Relaxed structures: HfS2

In HfS2, a fraction x of the S atoms was replaced by Se. Every composition used one cell of 12 atoms with 8 of these sites, and the atoms and the lattice relaxed.

Hf2SeS3 (P-3m1), relaxed in r2SCAN+D3(BJ):
{"group": "P-3m1", "cell": {"a": 7.316, "c": 5.991}, "sites": [["Hf", "1a", 0, 0, 0], ["Hf", "3e", 0, 0.5, 0], ["S", "6i", 0.1669, 0.3339, 0.7633], ["Se", "2d", "1/3", "2/3", 0.2691]]}

Hf2SeS3 (P-3m1), relaxed in rVV10:
{"group": "P-3m1", "cell": {"a": 7.394, "c": 5.97}, "sites": [["Hf", "1a", 0, 0, 0], ["Hf", "3e", 0, 0.5, 0], ["S", "6i", 0.1669, 0.3338, 0.7594], ["Se", "2d", "1/3", "2/3", 0.2755]]}

HfSeS (P2/m), relaxed in r2SCAN+D3(BJ):
{"group": "P2/m", "cell": {"a": 6.082, "b": 3.69, "c": 6.385, "beta": 91.21}, "sites": [["Hf", "1a", 0, 0, 0], ["Hf", "1f", 0, 0.5, 0.5], ["S", "2n", 0.2298, 0.5, 0.1719], ["Se", "2m", 0.2625, 0, 0.6713]]}

HfSeS (P2/m), relaxed in rVV10:
{"group": "P2/m", "cell": {"a": 6.068, "b": 3.729, "c": 6.455, "beta": 91.3}, "sites": [["Hf", "1a", 0, 0, 0], ["Hf", "1f", 0, 0.5, 0.5], ["S", "2n", 0.2333, 0.5, 0.1723], ["Se", "2m", 0.2684, 0, 0.6719]]}

HfSeS (P2/m), relaxed in r2SCAN+rVV10:
{"group": "P2/m", "cell": {"a": 6.082, "b": 3.69, "c": 6.386, "beta": 91.18}, "sites": [["Hf", "1a", 0, 0, 0], ["Hf", "1f", 0, 0.5, 0.5], ["S", "2n", 0.2302, 0.5, 0.1718], ["Se", "2m", 0.2627, 0, 0.6712]]}

Hf2Se3S (P-3m1), relaxed in r2SCAN+D3(BJ):
{"group": "P-3m1", "cell": {"a": 7.439, "c": 6.154}, "sites": [["Hf", "1a", 0, 0, 0], ["Hf", "3e", 0, 0.5, 0], ["S", "2d", "1/3", "2/3", 0.224], ["Se", "6i", 0.1664, 0.3328, 0.7439]]}

Hf2Se3S (P-3m1), relaxed in rVV10:
{"group": "P-3m1", "cell": {"a": 7.522, "c": 6.144}, "sites": [["Hf", "1a", 0, 0, 0], ["Hf", "3e", 0, 0.5, 0], ["S", "2d", "1/3", "2/3", 0.2271], ["Se", "6i", 0.1665, 0.3329, 0.7383]]}
